Crystal record: RbKLiSb (P-6m2)

This crystal was modelled from RbKNaSb (P-6m2) by replacing Na by Li.

VASP relaxed the cell in r2SCAN, with PBE PAW potentials (Li_sv, K_sv, Rb_sv, Sb), a 520 eV cutoff, Gaussian smearing of 0.1 eV. That geometry also served for the hybrid HSE06 (VASP). A copy was also relaxed with PBEsol (GPAW) and the machine-learned potential SevenNet-l3i5.

Computing times, on virtual CPUs of a shared Intel Xeon server
Method | k-points | One run
r2SCAN (VASP) | 7×7×3 | not given
r2SCAN (GPAW) | 7×7×3 | 4.6 min on 6 CPUs
PBEsol (GPAW) | 7×7×3 | 2.8 min on 2 CPUs
revTPSS (VASP) | 7×7×3 | not given
TASK (VASP) | 7×7×3 | not given
HSE06 (VASP) | 4×4×2 | not given
SevenNet-l3i5 | n/a | under 1 s on 1 CPU
One run is the wall time to compute the 8-atom cell from scratch, at fixed geometry with those k-points, plus any analysis of its bands, orbitals and charges, which differs between methods.

Spin-orbit coupling is left out of the properties listed below, though the crystal holds Sb.

The crystal is hexagonal (P-6m2). Its primitive cell in POSCAR format:
RbKLiSb
1.0
5.3383 0 0
-2.6691 4.6231 0
0 0 11.784
Li K Rb Sb
2 2 2 2
Direct
0.6667 0.3333 0
0.6667 0.3333 0.5
0.3333 0.6667 0.1569
0.3333 0.6667 0.8431
0 0 0.3348
0 0 0.6652
0 0 0
0.3333 0.6667 0.5

Property | r2SCAN | HSE06 | PBEsol | SevenNet-l3i5
Band gap (eV) | 0.91 | 1.04 | 0.55 | n/a
Formation energy (eV/atom) | −0.573 | n/a | −0.439 | −0.465
Volume per atom (Å³) | 36.35 | n/a | 35.19 | 36.41
Bulk modulus (GPa) | n/a | n/a | n/a | 16
Harmonic-mean electron mass (m_e) | 0.190 | n/a | 0.148 | n/a
Harmonic-mean hole mass (m_e) | 0.74 | n/a | 0.67 | n/a

In r2SCAN the gap is direct; the valence edge is mainly Sb p. TASK in the program VASP disagrees on the band gap, giving 2.26 eV.

At 0 K, SevenNet-l3i5 finds no imaginary vibration in a supercell of 32 atoms.